Relaxed structures: Sr2Pd3Ge

In Sr2Pd3Ge, every Pd atom was replaced by Co, Cu, Pt or Au. Each began in the structure of Sr2Pd3Ge, and the atoms and the lattice relaxed within its symmetry.

Sr2Pd3Ge (R-3m), relaxed in rev-vdW-DF2 (VASP):
{"group": "R-3m", "cell": {"a": 5.749, "c": 12.793}, "sites": [["Ge", "3a", 0, 0, 0], ["Pd", "9d", 0, 0.5, 0.5], ["Sr", "6c", 0, 0, 0.3737]]}

Sr2Pd3Ge (R-3m), relaxed in SCAN+rVV10 (VASP):
{"group": "R-3m", "cell": {"a": 5.726, "c": 12.582}, "sites": [["Ge", "3a", 0, 0, 0], ["Pd", "9d", 0, 0.5, 0.5], ["Sr", "6c", 0, 0, 0.3737]]}

Sr2Pd3Ge (R-3m), relaxed in HSEsol (our DFT code):
{"group": "R-3m", "cell": {"a": 5.738, "c": 12.471}, "sites": [["Ge", "3a", 0, 0, 0], ["Pd", "9d", 0, 0.5, 0.5], ["Sr", "6c", 0, 0, 0.3718]]}

Sr2Pd3Ge (R-3m), relaxed in HSE06 (our DFT code):
{"group": "R-3m", "cell": {"a": 5.819, "c": 12.613}, "sites": [["Ge", "3a", 0, 0, 0], ["Pd", "9d", 0, 0.5, 0.5], ["Sr", "6c", 0, 0, 0.371]]}

Sr2Pd3Ge (R-3m), relaxed in vdW-DF-cx (SIESTA):
{"group": "R-3m", "cell": {"a": 5.698, "c": 12.782}, "sites": [["Ge", "3a", 0, 0, 0], ["Pd", "9d", 0, 0.5, 0.5], ["Sr", "6c", 0, 0, 0.3741]]}

Sr2Co3Ge (R-3m), spin-polarized, unstable to distortion according to a learned potential, relaxed in r2SCAN (our DFT code) (doubtful):
{"group": "R-3m", "cell": {"a": 5.33, "c": 13.886}, "sites": [["Co", "9d", 0, 0.5, 0.5], ["Ge", "3a", 0, 0, 0], ["Sr", "6c", 0, 0, 0.3789]]}

Sr2Cu3Ge (R-3m), unstable to distortion according to a learned potential, relaxed in HSE06 (our DFT code):
{"group": "R-3m", "cell": {"a": 5.621, "c": 13.572}, "sites": [["Cu", "9d", 0, 0.5, 0.5], ["Ge", "3a", 0, 0, 0], ["Sr", "6c", 0, 0, 0.3736]]}

Sr2Pt3Ge (R-3m), relaxed in r2SCAN (our DFT code):
{"group": "R-3m", "cell": {"a": 5.699, "c": 12.785}, "sites": [["Ge", "3a", 0, 0, 0], ["Pt", "9d", 0, 0.5, 0.5], ["Sr", "6c", 0, 0, 0.3759]]}

Sr2Pt3Ge (R-3m), relaxed in HSE06 (our DFT code):
{"group": "R-3m", "cell": {"a": 5.713, "c": 12.705}, "sites": [["Ge", "3a", 0, 0, 0], ["Pt", "9d", 0, 0.5, 0.5], ["Sr", "6c", 0, 0, 0.3757]]}

Sr2Au3Ge (R-3m), relaxed in rev-vdW-DF2 (VASP):
{"group": "R-3m", "cell": {"a": 5.874, "c": 13.666}, "sites": [["Au", "9d", 0, 0.5, 0.5], ["Ge", "3a", 0, 0, 0], ["Sr", "6c", 0, 0, 0.3735]]}

Sr2Au3Ge (R-3m), relaxed in SCAN+rVV10 (VASP):
{"group": "R-3m", "cell": {"a": 5.834, "c": 13.275}, "sites": [["Au", "9d", 0, 0.5, 0.5], ["Ge", "3a", 0, 0, 0], ["Sr", "6c", 0, 0, 0.3739]]}

Sr2Au3Ge (R-3m), relaxed in HSEsol (our DFT code):
{"group": "R-3m", "cell": {"a": 5.786, "c": 13.686}, "sites": [["Au", "9d", 0, 0.5, 0.5], ["Ge", "3a", 0, 0, 0], ["Sr", "6c", 0, 0, 0.3735]]}

Sr2Au3Ge (R-3m), relaxed in HSE06 (our DFT code):
{"group": "R-3m", "cell": {"a": 5.861, "c": 13.885}, "sites": [["Au", "9d", 0, 0.5, 0.5], ["Ge", "3a", 0, 0, 0], ["Sr", "6c", 0, 0, 0.3732]]}

Sr2Au3Ge (R-3m), relaxed in vdW-DF-cx (SIESTA):
{"group": "R-3m", "cell": {"a": 5.842, "c": 13.694}, "sites": [["Au", "9d", 0, 0.5, 0.5], ["Ge", "3a", 0, 0, 0], ["Sr", "6c", 0, 0, 0.3736]]}

Sr2Cu3Ge (R-3m), held on the lattice of Sr2Pd3Ge, relaxed in HSE06 (our DFT code):
{"group": "R-3m", "cell": {"a": 5.819, "c": 12.614}, "sites": [["Cu", "9d", 0, 0.5, 0.5], ["Ge", "3a", 0, 0, 0], ["Sr", "6c", 0, 0, 0.3715]]}
